Relaxed structures: HfWO4

A uniaxial stress strained HfWO4 along [001]. Positive strain is tensile. The atoms and the rest of the lattice relaxed, so that the only stress is the imposed one.

HfWO4 (P4/mmm), -1.5% uniaxial strain along [001], relaxed in PBEsol (Quantum ESPRESSO):
{"group": "P4/mmm", "cell": {"a": 3.55, "c": 4.794}, "sites": [["Hf", "1d", 0.5, 0.5, 0.5], ["O", "4i", 0, 0.5, 0.2404], ["W", "1a", 0, 0, 0]]}

HfWO4 (P4/mmm), -0.75% uniaxial strain along [001], relaxed in PBEsol (Quantum ESPRESSO):
{"group": "P4/mmm", "cell": {"a": 3.545, "c": 4.831}, "sites": [["Hf", "1d", 0.5, 0.5, 0.5], ["O", "4i", 0, 0.5, 0.2404], ["W", "1a", 0, 0, 0]]}

HfWO4 (P4/mmm), +0.75% uniaxial strain along [001], relaxed in PBEsol (Quantum ESPRESSO):
{"group": "P4/mmm", "cell": {"a": 3.535, "c": 4.904}, "sites": [["Hf", "1d", 0.5, 0.5, 0.5], ["O", "4i", 0, 0.5, 0.2405], ["W", "1a", 0, 0, 0]]}

HfWO4 (P4/mmm), +1.5% uniaxial strain along [001], relaxed in PBEsol (Quantum ESPRESSO):
{"group": "P4/mmm", "cell": {"a": 3.53, "c": 4.94}, "sites": [["Hf", "1d", 0.5, 0.5, 0.5], ["O", "4i", 0, 0.5, 0.2407], ["W", "1a", 0, 0, 0]]}

HfWO4 (P4/mmm), +1.5% uniaxial strain along [001], other dimensions held, relaxed in PBEsol (Quantum ESPRESSO):
{"group": "P4/mmm", "cell": {"a": 3.54, "c": 4.94}, "sites": [["Hf", "1d", 0.5, 0.5, 0.5], ["O", "4i", 0, 0.5, 0.2406], ["W", "1a", 0, 0, 0]]}
